Zr3Ge3N8 (C2)

The starting structure is that of Ge3N4 (I-43d), with half of the Ge replaced by Zr in one ordered arrangement.

GPAW relaxed the cell in PBE, with GPAW's PBE PAW data sets, plane waves to 850 eV, Gaussian smearing of 0.02 eV. That geometry also served for the hybrid PBE0@PBE (GPAW). A copy was also relaxed with the machine-learned potential PET-OMat-S+D3(BJ).

Computing times, on virtual CPUs of a shared server
Method | k-points | One run
PBE (GPAW) | 5×5×5 | 3.3 min on 8 CPUs
GLLB-SC (GPAW) | 5×5×5 | 4.8 min on 2 CPUs
PBE0@PBE (GPAW) | 3×3×3 | 5.2 min on 4 CPUs
PET-OMat-S+D3(BJ) | n/a | under 1 s on 1 CPU
One run is the wall time to compute the 14-atom cell from scratch, at fixed geometry with those k-points, plus any analysis of its bands, orbitals and charges, which differs between methods.

{"space_group": "C2 (No. 5)", "abc_angstrom": [9.74, 7.587, 6.831], "angles": [90, 133.69, 90], "sites": [["N", "4c", 0.2435, 0.5339, 0.2515], ["N", "4c", 0.4784, 0.2415, 0.2646], ["N", "4c", 0.2115, 0.9665, 0.2018], ["N", "4c", 0.0212, 0.2762, 0.7832], ["Ge", "2a", 0, 0.4099, 0], ["Ge", "4c", 0.2368, 0.7462, 0.1008], ["Zr", "4c", 0.0693, 0.0011, 0.3166], ["Zr", "2b", 0, 0.5591, 0.5]]}

Property | Method and value
Band gap (eV) | PBE gives 1.66, PBE0@PBE gives 3.60
Formation energy (eV/atom) | PBE gives −0.631, PET-OMat-S+D3(BJ) gives −0.804
Volume per atom (Å³) | PBE gives 13.04, PET-OMat-S+D3(BJ) gives 12.70
Harmonic-mean electron mass (m_e) | PBE gives 0.749
Harmonic-mean hole mass (m_e) | PBE gives 1.00

In PBE the gap is direct; the valence edge is mainly N p; the conduction edge is mainly Zr d.

At 0 K, PET-OMat-S+D3(BJ) finds a vibration that is very soft or unstable.